Relaxed structures: Be2Si2As3P

In Be2Si2As3P, one Si atom in 8 (next to 2 As and 2 P) was replaced by Ga or Sb. All runs used one cell of 32 atoms, in which the atoms and the lattice relaxed.

Ga substituting for Si (next to 2 As and 2 P) in Be2Si2As3P (Pm), 1 in 8, relaxed in PBEsol (VASP):
32
Lattice="-7.4419 0 0 -3.721 -4.2938 -6.0895 0 -8.5925 6.0929" pbc="T T T"
As -5.581 -5.387 -5.157
As -9.302 -5.331 -5.141
Be -7.422 -8.599 -3.003
Be -3.741 -8.599 -3.003
Be -7.446 -2.151 -3.019
Be -3.717 -2.151 -3.019
Be -5.581 -5.355 -2.91
Be -9.302 -5.347 -2.897
As -5.581 -3.204 -2.508
As -7.442 -6.445 -2.403
As -3.72 -6.445 -2.403
As -9.302 -3.211 -2.392
Si -9.302 -9.708 -0.128
Si -5.581 -9.685 -0.081
Si -7.463 -6.398 -0.091
Si -3.7 -6.398 -0.091
Ga -5.581 -3.261 -0.142
Si -1.86 -3.296 -0.078
P -7.447 -10.73 0.859
P -3.716 -10.73 0.859
As -5.581 -7.496 0.936
As -1.86 -7.548 0.933
P -7.481 -4.322 0.88
P -3.682 -4.322 0.88
Be -5.581 -7.511 3.197
Be -1.86 -7.521 3.203
As -7.44 -8.6 3.698
As -3.723 -8.6 3.698
As -1.86 -5.369 3.704
As -5.581 -5.349 3.652
Si -7.433 -8.556 6.01
Si -3.73 -8.556 6.01

Sb substituting for Si (next to 2 As and 2 P) in Be2Si2As3P (Pm), 1 in 8, relaxed in PBEsol (VASP):
32
Lattice="-7.5318 0 0 -3.7659 -4.3316 -6.0658 0 -8.6741 6.0735" pbc="T T T"
As -5.649 -5.423 -5.157
As -9.415 -5.185 -5.059
Be -7.559 -2.148 -3.005
Be -3.738 -2.148 -3.005
Be -7.506 -8.68 -2.915
Be -3.792 -8.68 -2.915
Be -5.649 -5.43 -2.893
Be -9.415 -5.411 -2.813
As -5.649 -3.233 -2.69
As -7.529 -6.5 -2.41
As -3.768 -6.5 -2.41
As -9.415 -3.237 -2.416
Si -9.415 -9.816 -0.136
Si -5.649 -9.765 -0.066
Si -7.574 -6.512 -0.102
Si -3.724 -6.512 -0.102
Sb -5.649 -3.299 -0.112
Si -1.883 -3.312 -0.107
P -7.534 -10.816 0.851
P -3.764 -10.816 0.851
As -1.883 -7.651 0.934
As -5.649 -7.557 0.931
P -7.743 -4.461 0.94
P -3.555 -4.461 0.94
Be -5.649 -7.573 3.203
Be -1.883 -7.6 3.22
As -5.649 -5.401 3.62
As -7.522 -8.672 3.661
As -3.775 -8.672 3.661
As -1.883 -5.437 3.691
Si -3.744 -8.591 5.965
Si -0.022 -8.591 5.965
